Relaxed structures: AgCuS

Hydrostatic pressure was applied to AgCuS. The atoms and the lattice relaxed at each pressure.

AgCuS (P4/nmm), unstable to distortion according to a learned potential, relaxed in PBEsol (GPAW):
{"group": "P4/nmm", "origin": 2, "cell": {"a": 3.919, "c": 6.006}, "sites": [["Ag", "2c", 0.25, 0.25, 0.6647], ["Cu", "2a", 0.25, 0.75, 0], ["S", "2c", 0.25, 0.25, 0.2393]]}

AgCuS (P4/nmm), at 4 GPa, relaxed in PBEsol (GPAW) (doubtful):
{"group": "P4/nmm", "origin": 2, "cell": {"a": 3.858, "c": 5.98}, "sites": [["Ag", "2c", 0.25, 0.25, 0.6639], ["Cu", "2a", 0.25, 0.75, 0], ["S", "2c", 0.25, 0.25, 0.2415]]}

AgCuS (P4/nmm), at 8 GPa, relaxed in PBEsol (GPAW):
{"group": "P4/nmm", "origin": 2, "cell": {"a": 3.807, "c": 5.956}, "sites": [["Ag", "2c", 0.25, 0.25, 0.663], ["Cu", "2a", 0.25, 0.75, 0], ["S", "2c", 0.25, 0.25, 0.2431]]}

AgCuS (P4/nmm), at 12 GPa, relaxed in PBEsol (GPAW):
{"group": "P4/nmm", "origin": 2, "cell": {"a": 3.764, "c": 5.933}, "sites": [["Ag", "2c", 0.25, 0.25, 0.6622], ["Cu", "2a", 0.25, 0.75, 0], ["S", "2c", 0.25, 0.25, 0.2443]]}
